Crystal record: Nb2ZrTiN4 (P4mm)

This crystal was built from Hf2ZrTiN4 (P4mm; itself made from ZrN by substitution) by replacing Hf by Nb.

r2SCAN: meta-GGA DFT (our DFT code), gave the structure
PBEsol: plane-wave DFT (our DFT code), relaxed for itself
SevenNet-l3i5: machine-learned potential, relaxed for itself

Computing times, on virtual CPUs of a shared Intel Xeon (Granite Rapids) server
Method | k-points | One run
r2SCAN (our DFT code) | 13×13×5 | 1.7 min on 1 CPU
r2SCAN (GPAW) | 13×13×5 | not given
PBEsol (our DFT code) | 13×13×5 | 86 s on 1 CPU
r2SCAN+SOC (our DFT code) | 13×13×5 | 9.3 min on 1 CPU
SevenNet-l3i5 | n/a | under 1 s on 1 CPU
One run is the wall time to compute the 8-atom cell from scratch, at fixed geometry with those k-points, plus any analysis of its bands, orbitals and charges, which differs between methods.

A machine-learned potential finds that this structure, once disturbed, distorts and gains at least 18 meV per atom. The density of states is a broadened average over interpolated bands, and can be 20% or more from the value at the Fermi level itself.

Formation energy (eV/atom): r2SCAN gives −1.507, PBEsol gives −1.523, SevenNet-l3i5 gives −1.312
Volume per atom (Å³): r2SCAN gives 10.82, PBEsol gives 10.58, SevenNet-l3i5 gives 11.01
Bulk modulus (GPa): PBEsol gives 302, SevenNet-l3i5 gives 234
Density of states at E_F (states/eV per atom): r2SCAN gives 0.42, PBEsol gives 0.42
Shear modulus (GPa): PBEsol gives 165, SevenNet-l3i5 gives 97
Debye temperature from elasticity (K): PBEsol gives 709, SevenNet-l3i5 gives 552
Highest phonon at Γ (cm⁻¹): PBEsol gives 615, SevenNet-l3i5 gives 622

It has no band gap in r2SCAN, and the states at the Fermi level are mainly Nb d and Ti d.

At 0 K, PBEsol finds no imaginary vibration at the zone centre, though SevenNet-l3i5 finds a vibration that is very soft or unstable.

The crystal is tetragonal (P4mm). Its primitive cell in fractional coordinates:
a, b, c = 3.126, 3.126, 8.853 Å; α, β, γ = 90°, 90°, 90°
N 0 0 0.0092
N 0.5 0.5 0.2451
N 0 0 0.496
N 0.5 0.5 0.7487
Ti 0 0 0.2446
Zr 0.5 0.5 0.495
Nb 0 0 0.7623
Nb 0.5 0.5 0.9991